Relaxed structures: TaTi5C4Si2

Shear strain was applied to TaTi5C4Si2 between [1-100] and [11-20]. The strain is the decrease of the right angle between them, in hundredths of a radian. Only the atoms relaxed in the strained cells.

TaTi5C4Si2 (P-3m1), +2.25% shear strain between [1-100] and [11-20], relaxed in LDA (GPAW):
{"group": "P-1", "cell": {"a": 3.008, "b": 3.038, "c": 17.541, "alpha": 90.0, "beta": 90.0, "gamma": 119.03}, "sites": [["C", "2i", 0.3334, 0.6642, 0.9247], ["C", "2i", 0.3334, 0.6659, 0.5717], ["Si", "2i", 0.0003, 0.9925, 0.7477], ["Ta", "1a", 0, 0, 0], ["Ti", "1b", 0, 0, 0.5], ["Ti", "2i", 0.3331, 0.6705, 0.1384], ["Ti", "2i", 0.3331, 0.669, 0.3658]]}

TaTi5C4Si2 (P-3m1), +4.5% shear strain between [1-100] and [11-20], relaxed in LDA (GPAW):
{"group": "P-1", "cell": {"a": 2.979, "b": 3.039, "c": 17.541, "alpha": 90.0, "beta": 90.0, "gamma": 118.05}, "sites": [["C", "2i", 0.3337, 0.662, 0.9247], ["C", "2i", 0.3337, 0.6653, 0.5717], ["Si", "2i", 0.0012, 0.9854, 0.7477], ["Ta", "1a", 0, 0, 0], ["Ti", "1b", 0, 0, 0.5], ["Ti", "2i", 0.3325, 0.6741, 0.1385], ["Ti", "2i", 0.3325, 0.6711, 0.3658]]}

TaTi5C4Si2 (P-3m1), +6.75% shear strain between [1-100] and [11-20], relaxed in LDA (GPAW):
{"group": "P-1", "cell": {"a": 2.95, "b": 3.04, "c": 17.541, "alpha": 90.0, "beta": 90.0, "gamma": 117.07}, "sites": [["C", "2i", 0.334, 0.6598, 0.9247], ["C", "2i", 0.3342, 0.6647, 0.5718], ["Si", "2i", 0.0028, 0.9785, 0.7477], ["Ta", "1a", 0, 0, 0], ["Ti", "1b", 0, 0, 0.5], ["Ti", "2i", 0.3314, 0.6774, 0.1386], ["Ti", "2i", 0.3315, 0.673, 0.3658]]}
